Relaxed structures: Mo2S2SeTe

The amount of As in a sheet of Mo2S2SeTe was varied, by putting it in place of one Se atom in cells of 36 and 24 atoms. In each cell the atoms and the in-plane lattice relaxed.

A sheet of Mo2S2SeTe, relaxed in PBE (Quantum ESPRESSO):
6
Lattice="5.7165 0 0 0 3.3095 0 0 0 16.4537" pbc="T T F"
S 3.813 0 6.541
S 0.948 1.655 6.504
Mo 0.021 0 8.027
Mo 2.837 1.655 8.02
Se 0.954 1.655 9.711
Te 3.812 0 9.96

As substituting for Se in a sheet of Mo2S2SeTe, 16.7% As, relaxed in PBE (Quantum ESPRESSO):
36
Lattice="5.7366 9.9669 0 -11.4731 0 0 0 0 16.4537" pbc="T T F"
S -4.803 1.661 6.516
S 0.953 1.661 6.503
S -4.785 4.982 6.517
S 0.969 4.995 6.513
S -4.768 8.294 6.513
S 0.951 8.308 6.517
S -1.93 0.01 6.559
S -7.645 3.343 6.558
S -1.93 3.313 6.559
S -1.902 6.627 6.557
S 3.835 6.662 6.557
S -1.909 9.946 6.558
Mo -11.447 0.005 7.994
Mo -8.632 1.661 7.988
Mo -2.912 1.661 8.02
Mo -5.719 3.325 8.026
Mo 0.026 3.317 7.994
Mo -2.891 4.976 8.019
Mo 2.856 5.002 8.014
Mo -5.709 6.646 8.023
Mo 0.028 6.643 8.023
Mo -2.88 8.287 8.014
Mo 2.846 8.313 8.019
Mo 0.017 9.965 8.026
Se -4.794 1.661 9.712
As 0.957 1.661 9.746
Se -4.78 4.982 9.71
Se 0.96 4.966 9.696
Se -4.776 8.323 9.696
Se 0.956 8.308 9.71
Te -7.674 0.011 9.948
Te -1.886 0.014 9.949
Te -7.674 3.311 9.948
Te -1.886 3.308 9.949
Te -1.904 6.635 9.958
Te -7.641 6.654 9.958

As substituting for Se in a sheet of Mo2S2SeTe, 25% As, relaxed in PBE (Quantum ESPRESSO):
24
Lattice="-5.7464 6.6573 0 -5.7464 -6.6573 0 0 0 16.4537" pbc="T T F"
S -4.79 -4.993 6.511
S -4.783 -1.659 6.522
S -4.8 1.664 6.52
S -4.783 4.988 6.522
S -7.668 -3.345 6.569
S -7.661 -0.018 6.566
S -1.921 0.017 6.569
S -7.661 3.347 6.566
Mo -5.717 -3.337 8.002
Mo -8.637 -1.681 8.011
Mo -2.891 -1.647 8.011
Mo -11.463 0.009 8.002
Mo -5.726 -0.002 8.015
Mo -8.644 1.664 7.99
Mo -2.91 1.664 8.022
Mo -5.726 3.331 8.015
Se -4.788 -1.673 9.696
Se -4.802 1.664 9.704
Se -4.788 5.001 9.696
As -4.782 -4.993 9.752
Te -7.683 0.008 9.943
Te -7.683 3.321 9.943
Te -7.635 -3.34 9.951
Te -1.889 0.012 9.951
